Crystal record: Hg2Be3S2Se3 (R3m)

Hg2Be3S2Se3 was built from Hg2Zn3S2Se3 (R3m; itself made from ZnSe by substitution) by replacing Zn by Be.

Method
Structure relaxed by PBEsol in the program VASP. Also run on that structure: r2SCAN (VASP). Relaxed separately: the machine-learned potential PET-OMat-S.

Computing times, on virtual CPUs of a shared server
Method | k-points | One run
PBEsol (VASP) | 8×8×2 | 82 s on 1 CPU
r2SCAN (VASP) | 8×8×2 | 4.9 min on 4 CPUs
PET-OMat-S | n/a | under 1 s on 1 CPU
One run is the wall time to compute the 10-atom cell from scratch, at fixed geometry with those k-points, plus any analysis of its bands, orbitals and charges, which differs between methods.

Spin-orbit coupling is left out of the properties listed below, though the crystal holds Hg. The formation energy's elemental references include the S8 molecule.

Properties
Property | PBEsol | PET-OMat-S | r2SCAN
Band gap (eV) | 0.00 | n/a | 0.20
Formation energy (eV/atom) | −0.484 | −0.463 | n/a
Volume per atom (Å³) | 20.03 | 20.82 | n/a
Bulk modulus (GPa) | n/a | 59 | n/a

It has no band gap in PBEsol.

Stability
At 0 K, PET-OMat-S finds a vibration that is very soft or unstable.

Structure
The crystal is trigonal (R3m). Its primitive cell in JSON:
{"lattice_angstrom": [[1.8908, -3.275, 0.0], [3.7817, 0.0, 0.0], [-1.8907, 1.0916, 16.1739]], "species": ["S", "S", "Be", "Be", "Be", "Se", "Se", "Se", "Hg", "Hg"], "fractional": [[0.6522, 0.6522, 0.9565], [0.8493, 0.8493, 0.548], [0.9982, 0.9982, 0.9945], [0.6094, 0.6094, 0.8281], [0.3915, 0.3915, 0.1744], [0.2617, 0.2617, 0.785], [0.4365, 0.4365, 0.3096], [0.0436, 0.0436, 0.1308], [0.2085, 0.2085, 0.6254], [0.7992, 0.7992, 0.3976]]}